Relaxed structures: CaWO4

In CaWO4, every Ca atom was replaced by Zn, Hg or Pb. Each began in the structure of CaWO4, and the atoms and the lattice relaxed within its symmetry.

CaWO4 (I41/a), relaxed in BEEF-vdW (VASP):
{"group": "I4_1/a", "origin": 2, "cell": {"a": 5.34, "c": 11.623}, "sites": [["Ca", "4a", 0, 0.25, 0.125], ["O", "16f", 0.1483, 0.4924, 0.7097], ["W", "4b", 0, 0.25, 0.625]]}

HgWO4 (I41/a), unstable to distortion according to a learned potential, relaxed in PBEsol (VASP):
{"group": "I4_1/a", "origin": 2, "cell": {"a": 5.28, "c": 11.131}, "sites": [["Hg", "4a", 0, 0.25, 0.125], ["O", "16f", 0.1581, 0.4865, 0.7153], ["W", "4b", 0, 0.25, 0.625]]}

HgWO4 (I41/a), unstable to distortion according to a learned potential, relaxed in BEEF-vdW (VASP):
{"group": "I4_1/a", "origin": 2, "cell": {"a": 5.386, "c": 11.586}, "sites": [["Hg", "4a", 0, 0.25, 0.125], ["O", "16f", 0.1498, 0.013, 0.7115], ["W", "4b", 0, 0.25, 0.625]]}

HgWO4 (I41/a), unstable to distortion according to a learned potential, relaxed in r2SCAN (VASP):
{"group": "I4_1/a", "origin": 2, "cell": {"a": 5.292, "c": 11.29}, "sites": [["Hg", "4a", 0, 0.25, 0.125], ["O", "16f", 0.1553, 0.0125, 0.7134], ["W", "4b", 0, 0.25, 0.625]]}

PbWO4 (I41/a), relaxed in BEEF-vdW (VASP):
{"group": "I4_1/a", "origin": 2, "cell": {"a": 5.569, "c": 12.364}, "sites": [["O", "16f", 0.1367, 0.0166, 0.7058], ["Pb", "4a", 0, 0.25, 0.125], ["W", "4b", 0, 0.25, 0.625]]}

PbWO4 (I41/a), held on the lattice of CaWO4, relaxed in BEEF-vdW (VASP):
{"group": "I4_1/a", "origin": 2, "cell": {"a": 5.341, "c": 11.623}, "sites": [["O", "16f", 0.1567, 0.4814, 0.7111], ["Pb", "4a", 0, 0.25, 0.125], ["W", "4b", 0, 0.25, 0.625]]}
